Relaxed structures: SrAg6Sn2

In SrAg6Sn2, every Sr atom was replaced by Na or Ca. Each began in the structure of SrAg6Sn2, and the atoms and the lattice relaxed within its symmetry.

SrAg6Sn2 (P4/mmm), relaxed in SCAN+rVV10 (VASP):
{"group": "P4/mmm", "cell": {"a": 4.625, "c": 9.036}, "sites": [["Ag", "1b", 0, 0, 0.5], ["Ag", "1d", 0.5, 0.5, 0.5], ["Ag", "4i", 0, 0.5, 0.3203], ["Sn", "2h", 0.5, 0.5, 0.1561], ["Sr", "1a", 0, 0, 0]]}

SrAg6Sn2 (P4/mmm), relaxed in HSE06 (our DFT code):
{"group": "P4/mmm", "cell": {"a": 4.696, "c": 9.147}, "sites": [["Ag", "1b", 0, 0, 0.5], ["Ag", "1d", 0.5, 0.5, 0.5], ["Ag", "4i", 0, 0.5, 0.3182], ["Sn", "2h", 0.5, 0.5, 0.1544], ["Sr", "1a", 0, 0, 0]]}

CaAg6Sn2 (P4/mmm), relaxed in SCAN+rVV10 (VASP):
{"group": "P4/mmm", "cell": {"a": 4.502, "c": 9.261}, "sites": [["Ag", "1b", 0, 0, 0.5], ["Ag", "1d", 0.5, 0.5, 0.5], ["Ag", "4i", 0, 0.5, 0.3164], ["Ca", "1a", 0, 0, 0], ["Sn", "2h", 0.5, 0.5, 0.1488]]}

CaAg6Sn2 (P4/mmm), relaxed in HSE06 (our DFT code):
{"group": "P4/mmm", "cell": {"a": 4.59, "c": 9.313}, "sites": [["Ag", "1b", 0, 0, 0.5], ["Ag", "1d", 0.5, 0.5, 0.5], ["Ag", "4i", 0, 0.5, 0.314], ["Ca", "1a", 0, 0, 0], ["Sn", "2h", 0.5, 0.5, 0.1485]]}

CaAg6Sn2 (P4/mmm), held on the lattice of SrAg6Sn2, relaxed in PBEsol (our DFT code):
{"group": "P4/mmm", "cell": {"a": 4.595, "c": 9.069}, "sites": [["Ag", "1b", 0, 0, 0.5], ["Ag", "1d", 0.5, 0.5, 0.5], ["Ag", "4i", 0, 0.5, 0.3189], ["Ca", "1a", 0, 0, 0], ["Sn", "2h", 0.5, 0.5, 0.1536]]}

CaAg6Sn2 (P4/mmm), held on the lattice of SrAg6Sn2, relaxed in r2SCAN (VASP):
{"group": "P4/mmm", "cell": {"a": 4.664, "c": 9.146}, "sites": [["Ag", "1b", 0, 0, 0.5], ["Ag", "1d", 0.5, 0.5, 0.5], ["Ag", "4i", 0, 0.5, 0.3191], ["Ca", "1a", 0, 0, 0], ["Sn", "2h", 0.5, 0.5, 0.1528]]}

CaAg6Sn2 (P4/mmm), held on the lattice of SrAg6Sn2, relaxed in HSE06 (our DFT code):
{"group": "P4/mmm", "cell": {"a": 4.697, "c": 9.146}, "sites": [["Ag", "1b", 0, 0, 0.5], ["Ag", "1d", 0.5, 0.5, 0.5], ["Ag", "4i", 0, 0.5, 0.3165], ["Ca", "1a", 0, 0, 0], ["Sn", "2h", 0.5, 0.5, 0.1523]]}
